Relaxed structures: MgSn2GeO4

In MgSn2GeO4, every Mg atom was replaced by Zn or Cd. Each began in the structure of MgSn2GeO4, and the atoms and the lattice relaxed within its symmetry.

ZnSn2GeO4 (Cm), unstable to distortion according to a learned potential, relaxed in rev-vdW-DF2 (VASP):
{"group": "Cm", "cell": {"a": 4.988, "b": 4.518, "c": 10.98, "beta": 100.55}, "sites": [["Ge", "2a", 0.1887, 0, 0.7775], ["O", "2a", 0.0581, 0, 0.4452], ["O", "2a", 0.3316, 0.5, 0.8294], ["O", "2a", 0.3601, 0, 0.961], ["O", "2a", 0.4753, 0, 0.2884], ["Sn", "2a", 0.3045, 0.5, 0.0188], ["Sn", "2a", 0.4983, 0, 0.4904], ["Zn", "2a", 0.3664, 0.5, 0.2724]]}

CdSn2GeO4 (Cm), unstable to distortion according to a learned potential, relaxed in rev-vdW-DF2 (VASP):
{"group": "Cm", "cell": {"a": 4.907, "b": 4.651, "c": 11.315, "beta": 99.23}, "sites": [["Cd", "2a", 0.4302, 0.5, 0.2676], ["Ge", "2a", 0.1839, 0, 0.7718], ["O", "2a", 0.0516, 0, 0.4659], ["O", "2a", 0.3224, 0.5, 0.8224], ["O", "2a", 0.3461, 0, 0.9517], ["O", "2a", 0.458, 0, 0.3005], ["Sn", "2a", 0.291, 0.5, 0.004], ["Sn", "2a", 0.4999, 0, 0.4992]]}

CdSn2GeO4 (Cm), held on the lattice of MgSn2GeO4, relaxed in rev-vdW-DF2 (VASP):
{"group": "Cm", "cell": {"a": 4.823, "b": 4.492, "c": 11.448, "beta": 99.93}, "sites": [["Cd", "2a", 0.4372, 0.5, 0.2656], ["Ge", "2a", 0.1742, 0, 0.7688], ["O", "2a", 0.0539, 0, 0.4649], ["O", "2a", 0.3094, 0.5, 0.8226], ["O", "2a", 0.3406, 0, 0.9505], ["O", "2a", 0.4613, 0, 0.3035], ["Sn", "2a", 0.0112, 0.5, 0.5026], ["Sn", "2a", 0.2954, 0.5, 0.0046]]}
